SrIn2TiO6 (R32)

SrIn2TiO6 was modelled from SrAl2TiO6 (R32; itself made from LaAlO3 by substitution) by replacing Al by La, then replacing La by In.

Quantum ESPRESSO relaxed the cell in PBEsol, with PseudoDojo 0.4.1 norm-conserving PBEsol pseudopotentials, cutoffs of 90 Ry for the orbitals and 360 Ry for the density, and Gaussian smearing of 0.1 eV. That geometry also served for LAK (VASP). A copy was also relaxed with the machine-learned potential PET-OMat-S.

Computing times, on virtual CPUs of a shared server
Method | k-points | One run
PBEsol (Quantum ESPRESSO) | 6×6×6 | 2 min on 8 CPUs
LAK (VASP) | 6×6×6 | not given
PET-OMat-S | n/a | under 1 s on 1 CPU
One run is the wall time to compute the 10-atom cell from scratch, at fixed geometry with those k-points, plus any analysis of its bands, orbitals and charges, which differs between methods.

A machine-learned potential finds that this structure, once disturbed, distorts and gains at least 187 meV per atom.

The crystal is trigonal (R32). Its primitive cell in POSCAR format:
SrIn2TiO6
1.0
2.8393 1.6393 4.7267
-2.8393 1.6393 4.7267
0 -3.2785 4.7267
O In Ti Sr
6 2 1 1
Direct
0.5939 0 0.4061
0 0.4061 0.5939
0.4061 0.5939 0
0.8234 0.5 0.1766
0.1766 0.8234 0.5
0.5 0.1766 0.8234
0.747 0.747 0.747
0.253 0.253 0.253
0.5 0.5 0.5
0 0 0

Band gap (eV): PBEsol gives 1.85, LAK gives 2.07
Formation energy (eV/atom): PBEsol gives −2.073
Volume per atom (Å³): PBEsol gives 13.20, PET-OMat-S gives 13.88
Harmonic-mean electron mass (m_e): PBEsol gives 1.035, LAK gives 1.277

In PBEsol the gap is indirect; the valence edge is mainly O p; the conduction edge is mainly Ti d. Local-orbital BLYP in the program SIESTA disagrees on the harmonic-mean electron mass, giving 0.612 m_e.

At 0 K, local-orbital BLYP in the program SIESTA finds it unstable, with imaginary vibration at the zone centre (down to 294i cm⁻¹).